Crystal record: NaLi2VO3 (P42/mnm)

The starting structure is that of Li3MnO3 (P42/mnm), with Mn replaced by V, and the Li on one of its sites replaced by Na.

VASP relaxed the atoms and the lattice in PBE+U, with PBE PAW potentials (Li_sv, O, Na_pv, V_pv), a 520 eV cutoff, Gaussian smearing of 0.05 eV, U = 3.25 eV on V d and 3×3×6 k-points along the computed cell's own vectors. r2SCAN was run once at that geometry, with no U, from the same starting spins. The spins are collinear and spin–orbit coupling is left out, so no moment has an orbital part. An atom's moment is the part within a sphere round it, so the atoms' moments needn't add up to the cell's. In a test, such moments on V to Ni lay typically 0.2 to 0.4 μB from measured ordered moments. In a test, a search of spin orders like the one below ended with antiparallel spins for three in four known antiferromagnets, and with parallel ones for seven in eight ferromagnets.

Computing times, on virtual CPUs of a shared Intel Xeon server
Method | k-points | Work | Runs | Total CPU time
PBE+U (VASP) | 3×3×6 | 1 cell of 28 atoms, relaxed | 10 | 4.8 h
r2SCAN (VASP) | 3×3×6 | 1 cell of 28 atoms, fixed geometry | 1 | 2.9 h
A total includes any relaxation, mostly from another method's geometry, and further runs for band edges, spin states, other properties or references, whose cells and meshes can differ.

The PBE+U formation energy is against the pure elements, each relaxed by the same method but with no U on V. It includes the fitted corrections of Wang et al. (2021) that the Materials Project uses: −0.687 eV for each O and −1.700 eV for each V. In a test on known compounds, such values lay typically 0.05 eV per atom from measured enthalpies, and over 0.18 in one case of ten. It doesn't show whether the crystal is stable against other compounds.

Property | Method and value
Net spin moment of the 28-atom cell | PBE+U gives 0.00 μB, r2SCAN gives 0.64 μB
Formation energy | PBE+U gives −2.019 eV/atom
Volume | PBE+U gives 12.18 Å³ per atom

In PBE+U the state given has antiparallel spins that cancel, and a gap at the computed k-points. Its spins started with sizes of 3 μB on V. The crystal was first relaxed from a start with parallel spins, and two other patterns of signs were then tried at that geometry. The lower lay 276 meV per atom of V below the first state, so it was relaxed in its turn and is the one given. The first had parallel spins, with a net moment of 8.00 μB for this cell. An order that wasn't tried may lie lower. The relaxation kept the symmetry of the atoms and their starting spins. Any distortions of under 0.02 Å were then averaged out. r2SCAN reached another spin state than PBE+U did.

The crystal is tetragonal (P42/mnm). Its 28-atom cell in JSON:
{"lattice_angstrom": [[9.4606, 0.0, 0.0], [0.0, 9.4606, 0.0], [0.0, 0.0, 3.8096]], "species": ["Li", "Li", "Li", "Li", "Li", "Li", "Li", "Li", "O", "O", "O", "O", "O", "O", "O", "O", "O", "O", "O", "O", "Na", "Na", "Na", "Na", "V", "V", "V", "V"], "fractional": [[0.6226, 0.8973, 0.0], [0.3973, 0.8774, 0.5], [0.8973, 0.6226, 0.0], [0.1226, 0.6027, 0.5], [0.8774, 0.3973, 0.5], [0.1027, 0.3774, 0.0], [0.6027, 0.1226, 0.5], [0.3774, 0.1027, 0.0], [0.9065, 0.9065, 0.0], [0.4065, 0.5935, 0.5], [0.5935, 0.4065, 0.5], [0.0935, 0.0935, 0.0], [0.3168, 0.9069, 0.0], [0.5931, 0.8168, 0.5], [0.0931, 0.6832, 0.0], [0.8168, 0.5931, 0.5], [0.1832, 0.4069, 0.5], [0.9069, 0.3168, 0.0], [0.4069, 0.1832, 0.5], [0.6832, 0.0931, 0.0], [0.8334, 0.8334, 0.5], [0.3334, 0.6666, 0.0], [0.6666, 0.3334, 0.0], [0.1666, 0.1666, 0.5], [0.385, 0.385, 0.5], [0.885, 0.115, 0.0], [0.115, 0.885, 0.0], [0.615, 0.615, 0.5]]}

Spin moments in μB, in the same order of atoms:
PBE+U: 0.00 0.00 0.00 0.00 0.00 0.00 0.00 0.00 0.00 0.00 0.00 0.00 0.02 0.03 0.03 0.02 −0.02 −0.03 −0.03 −0.02 0.00 0.00 0.00 0.00 1.78 1.78 −1.78 −1.78
r2SCAN: 0.00 0.00 0.00 0.00 0.00 0.00 0.00 0.00 −0.01 −0.01 −0.01 −0.01 −0.02 −0.02 −0.02 −0.02 0.01 0.02 0.02 0.01 0.00 0.00 0.00 0.00 −1.46 −1.46 1.70 1.70